Relaxed structures: Sn3Si

Superlattices of Sn3Si and Sn3Ge were built with (001) interfaces. Each has n planes of Si and then n of Ge, and n was varied. Each stands free: its atoms and lattice relaxed, so the two kinds of layer share one in-plane lattice. The two pure crystals are given unstrained, in the same structure.

Sn6SiGe (P-4m2), 2 + 2 superlattice, relaxed in PBEsol (VASP):
{"group": "P-4m2", "cell": {"a": 4.447, "c": 25.258}, "sites": [["Ge", "2e", 0, 0, 0.1262], ["Si", "2e", 0, 0, 0.3762], ["Sn", "1b", 0.5, 0.5, 0], ["Sn", "1c", 0.5, 0.5, 0.5], ["Sn", "2f", 0.5, 0.5, 0.2523], ["Sn", "2g", 0, 0.5, 0.1851], ["Sn", "2g", 0, 0.5, 0.4328], ["Sn", "2g", 0, 0.5, 0.6805], ["Sn", "2g", 0, 0.5, 0.9328]]}

Sn6SiGe (P-4m2), 3 + 3 superlattice, relaxed in PBEsol (VASP):
{"group": "P-4m2", "cell": {"a": 4.447, "c": 37.851}, "sites": [["Ge", "1a", 0, 0, 0], ["Ge", "2e", 0, 0, 0.1683], ["Si", "1d", 0, 0, 0.5], ["Si", "2e", 0, 0, 0.335], ["Sn", "2f", 0.5, 0.5, 0.0842], ["Sn", "2f", 0.5, 0.5, 0.2524], ["Sn", "2f", 0.5, 0.5, 0.4175], ["Sn", "2g", 0, 0.5, 0.0394], ["Sn", "2g", 0, 0.5, 0.2076], ["Sn", "2g", 0, 0.5, 0.3727], ["Sn", "2g", 0, 0.5, 0.5378], ["Sn", "2g", 0, 0.5, 0.7028], ["Sn", "2g", 0, 0.5, 0.871]]}

Sn3Ge (P-4m2), relaxed in PBEsol (VASP):
{"group": "P-4m2", "cell": {"a": 4.473, "c": 6.336}, "sites": [["Ge", "1d", 0, 0, 0.5], ["Sn", "1b", 0.5, 0.5, 0], ["Sn", "2g", 0, 0.5, 0.7338]]}
